Relaxed structures: Pb2CdSeTe2

One point defect at a time was put into Pb2CdSeTe2: Te vacancy (next to 3 Cd and 3 Pb); Cd-on-Te antisite (next to 6 Pb); O interstitial. The perfect cell has 24 atoms. Its lattice was held, and the atoms relaxed.

Pb2CdSeTe2 (P3m1), relaxed in r2SCAN (our DFT code):
{"group": "P3m1", "cell": {"a": 4.425, "c": 10.842}, "sites": [["Cd", "1b", "1/3", "2/3", 0.8457], ["Pb", "1a", 0, 0, 0.5078], ["Pb", "1c", "2/3", "1/3", 0.145], ["Se", "1a", 0, 0, 0.982], ["Te", "1b", "1/3", "2/3", 0.3268], ["Te", "1c", "2/3", "1/3", 0.6927]]}

Pb2CdSeTe2 (P3m1), relaxed in PBEsol (our DFT code):
{"group": "P3m1", "cell": {"a": 4.374, "c": 10.666}, "sites": [["Cd", "1b", "1/3", "2/3", 0.1535], ["Pb", "1a", 0, 0, 0.4919], ["Pb", "1c", "2/3", "1/3", 0.8554], ["Se", "1a", 0, 0, 0.0191], ["Te", "1b", "1/3", "2/3", 0.6735], ["Te", "1c", "2/3", "1/3", 0.3065]]}

Pb2CdSeTe2 (P3m1), relaxed in SOGGA (VASP):
{"group": "P3m1", "cell": {"a": 4.354, "c": 10.601}, "sites": [["Cd", "1b", "1/3", "2/3", 0.847], ["Pb", "1a", 0, 0, 0.5081], ["Pb", "1c", "2/3", "1/3", 0.1444], ["Se", "1a", 0, 0, 0.9808], ["Te", "1b", "1/3", "2/3", 0.3263], ["Te", "1c", "2/3", "1/3", 0.6934]]}

A neutral Te vacancy (next to 3 Cd and 3 Pb) in Pb2CdSeTe2 (P3m1), 24-atom cell, relaxed in r2SCAN (our DFT code):
{"group": "P3m1", "cell": {"a": 8.851, "c": 10.842}, "sites": [["Cd", "1b", "1/3", "2/3", 0.1742], ["Cd", "3d", 0.3637, 0.1819, 0.14], ["Pb", "1a", 0, 0, 0.87], ["Pb", "1c", "2/3", "1/3", 0.5001], ["Pb", "3d", 0.0193, 0.5097, 0.8459], ["Pb", "3d", 0.1435, 0.2869, 0.4837], ["Se", "1c", "2/3", "1/3", 0.0012], ["Se", "3d", 0.1609, 0.3218, 0.0344], ["Te", "1b", "1/3", "2/3", 0.6597], ["Te", "3d", 0.3326, 0.1663, 0.6795], ["Te", "3d", 0.5025, 0.0051, 0.3127]]}

A neutral Te vacancy (next to 3 Cd and 3 Pb) in Pb2CdSeTe2 (P3m1), 24-atom cell, relaxed in PBEsol (our DFT code):
{"group": "P3m1", "cell": {"a": 8.747, "c": 10.666}, "sites": [["Cd", "1b", "1/3", "2/3", 0.1661], ["Cd", "3d", 0.3617, 0.1808, 0.1417], ["Pb", "1a", 0, 0, 0.8654], ["Pb", "1c", "2/3", "1/3", 0.4984], ["Pb", "3d", 0.0198, 0.5099, 0.8512], ["Pb", "3d", 0.1498, 0.2995, 0.4871], ["Se", "1c", "2/3", "1/3", 0.997], ["Se", "3d", 0.1618, 0.3236, 0.0337], ["Te", "1b", "1/3", "2/3", 0.6453], ["Te", "3d", 0.3347, 0.1673, 0.6813], ["Te", "3d", 0.5017, 0.0035, 0.3121]]}

A neutral Te vacancy (next to 3 Cd and 3 Pb) in Pb2CdSeTe2 (P3m1), 24-atom cell, relaxed in SOGGA (VASP):
{"group": "P3m1", "cell": {"a": 8.708, "c": 10.601}, "sites": [["Cd", "1b", "1/3", "2/3", 0.1651], ["Cd", "3d", 0.3624, 0.1812, 0.1418], ["Pb", "1a", 0, 0, 0.8652], ["Pb", "1c", "2/3", "1/3", 0.4992], ["Pb", "3d", 0.022, 0.511, 0.8513], ["Pb", "3d", 0.1487, 0.2974, 0.4865], ["Se", "1c", "2/3", "1/3", 0.995], ["Se", "3d", 0.1619, 0.3238, 0.0345], ["Te", "1b", "1/3", "2/3", 0.6428], ["Te", "3d", 0.3346, 0.1673, 0.6821], ["Te", "3d", 0.5018, 0.0037, 0.3126]]}

A neutral Cd-on-Te antisite (next to 6 Pb) in Pb2CdSeTe2 (P3m1), 24-atom cell, relaxed in r2SCAN (our DFT code):
{"group": "P3m1", "cell": {"a": 8.851, "c": 10.842}, "sites": [["Cd", "1a", 0, 0, 0.1562], ["Cd", "1a", 0, 0, 0.6709], ["Cd", "3d", 0.5027, 0.0054, 0.1556], ["Pb", "1b", "1/3", "2/3", 0.4936], ["Pb", "1c", "2/3", "1/3", 0.8479], ["Pb", "3d", 0.1639, 0.3279, 0.8625], ["Pb", "3d", 0.3227, 0.1614, 0.4891], ["Se", "1b", "1/3", "2/3", 0.0077], ["Se", "3d", 0.3368, 0.1684, 0.0193], ["Te", "1c", "2/3", "1/3", 0.3198], ["Te", "3d", 0.0005, 0.5002, 0.6709], ["Te", "3d", 0.1678, 0.3357, 0.304]]}

A neutral Cd-on-Te antisite (next to 6 Pb) in Pb2CdSeTe2 (P3m1), 24-atom cell, relaxed in PBEsol (our DFT code):
{"group": "P3m1", "cell": {"a": 8.747, "c": 10.666}, "sites": [["Cd", "1a", 0, 0, 0.1538], ["Cd", "1a", 0, 0, 0.6723], ["Cd", "3d", 0.5029, 0.0058, 0.1544], ["Pb", "1b", "1/3", "2/3", 0.4922], ["Pb", "1c", "2/3", "1/3", 0.8506], ["Pb", "3d", 0.165, 0.33, 0.8601], ["Pb", "3d", 0.3218, 0.1609, 0.4907], ["Se", "1b", "1/3", "2/3", 0.0067], ["Se", "3d", 0.3382, 0.1691, 0.021], ["Te", "1c", "2/3", "1/3", 0.3239], ["Te", "3d", 0.0003, 0.5001, 0.6712], ["Te", "3d", 0.1683, 0.3366, 0.3027]]}

A neutral Cd-on-Te antisite (next to 6 Pb) in Pb2CdSeTe2 (P3m1), 24-atom cell, relaxed in SOGGA (VASP):
{"group": "P3m1", "cell": {"a": 8.708, "c": 10.601}, "sites": [["Cd", "1a", 0, 0, 0.1523], ["Cd", "1a", 0, 0, 0.6729], ["Cd", "3d", 0.5027, 0.0054, 0.1538], ["Pb", "1b", "1/3", "2/3", 0.4916], ["Pb", "1c", "2/3", "1/3", 0.8507], ["Pb", "3d", 0.1648, 0.3296, 0.8597], ["Pb", "3d", 0.3211, 0.1605, 0.4911], ["Se", "1b", "1/3", "2/3", 0.0074], ["Se", "3d", 0.3384, 0.1692, 0.0213], ["Te", "1c", "2/3", "1/3", 0.3243], ["Te", "3d", 0.0005, 0.5002, 0.6715], ["Te", "3d", 0.1682, 0.3363, 0.3029]]}

A neutral O interstitial in Pb2CdSeTe2 (P3m1), 24-atom cell, relaxed in r2SCAN (our DFT code):
25
Lattice="8.8509 0 0 -4.4255 7.6651 0 0 0 10.8423" pbc="T T T"
Se 2.12 3.779 0.036
Se 0.117 0.022 0.218
Se 4.429 0.002 0.191
Se -2.136 3.923 0.218
Cd 4.695 2.439 1.469
Cd 2.247 6.679 1.469
Cd 0.086 2.605 1.571
Cd -2.09 6.458 1.637
Te 3.9 4.806 2.972
Te 6.737 1.335 3.342
Te 2.296 1.396 3.381
Te 0.144 5.123 3.381
O -3.285 5.769 3.489
Pb -2.17 4.091 5.092
Pb -4.18 7.573 5.092
Pb 4.542 0.067 5.303
Pb 2.183 3.815 5.449
Te -0.098 2.498 7.205
Te -2.179 6.407 7.241
Te 4.495 2.59 7.326
Te 2.278 6.43 7.326
Pb 2.207 1.388 9.132
Pb 0.093 5.049 9.132
Pb 6.67 1.296 9.186
Pb 4.514 5.161 9.231

A neutral O interstitial in Pb2CdSeTe2 (P3m1), 24-atom cell, relaxed in PBEsol (our DFT code):
25
Lattice="8.7472 0 0 -4.3736 7.5753 0 0 0 10.6659" pbc="T T T"
Se 2.128 3.754 0.056
Se -0.011 7.569 0.142
Se 0.125 0.03 0.211
Se -2.098 3.881 0.211
Cd 4.59 2.42 1.418
Cd 2.204 6.552 1.418
Cd 0.078 2.57 1.572
Cd -2.047 6.394 1.617
Te 3.851 4.748 2.946
Te 6.643 1.31 3.257
Te 2.286 1.401 3.295
Te 0.169 5.067 3.295
O -3.217 5.718 3.458
Pb -2.149 4.009 5.015
Pb -4.163 7.498 5.015
Pb 4.464 0.052 5.22
Pb 2.161 3.773 5.4
Te -0.114 2.459 7.082
Te -2.155 6.331 7.132
Te 4.475 2.566 7.19
Te 2.273 6.38 7.19
Pb 2.184 1.358 8.976
Pb 0.082 5 8.976
Pb 6.601 1.286 9.103
Pb 4.441 5.089 9.103

A neutral O interstitial in Pb2CdSeTe2 (P3m1), 24-atom cell, relaxed in SOGGA (VASP):
25
Lattice="8.7078 0 0 -4.3539 7.5412 0 0 0 10.6008" pbc="T T T"
Se 2.127 3.742 0.063
Se -0.016 7.532 0.115
Se 0.132 0.032 0.212
Se -2.083 3.868 0.212
Cd 4.545 2.416 1.391
Cd 2.188 6.499 1.391
Cd 0.071 2.555 1.575
Cd -2.025 6.372 1.6
Te 3.838 4.73 2.946
Te 6.598 1.295 3.227
Te 2.283 1.406 3.272
Te 0.182 5.045 3.272
O -3.187 5.701 3.446
Pb -2.144 3.98 4.977
Pb -4.156 7.465 4.977
Pb 4.433 0.046 5.192
Pb 2.156 3.759 5.39
Te -0.122 2.443 7.033
Te 4.47 2.555 7.148
Te -2.152 6.299 7.091
Te 2.27 6.364 7.148
Pb 2.173 1.348 8.913
Pb 0.077 4.978 8.913
Pb 6.581 1.286 9.074
Pb 4.415 5.063 9.057
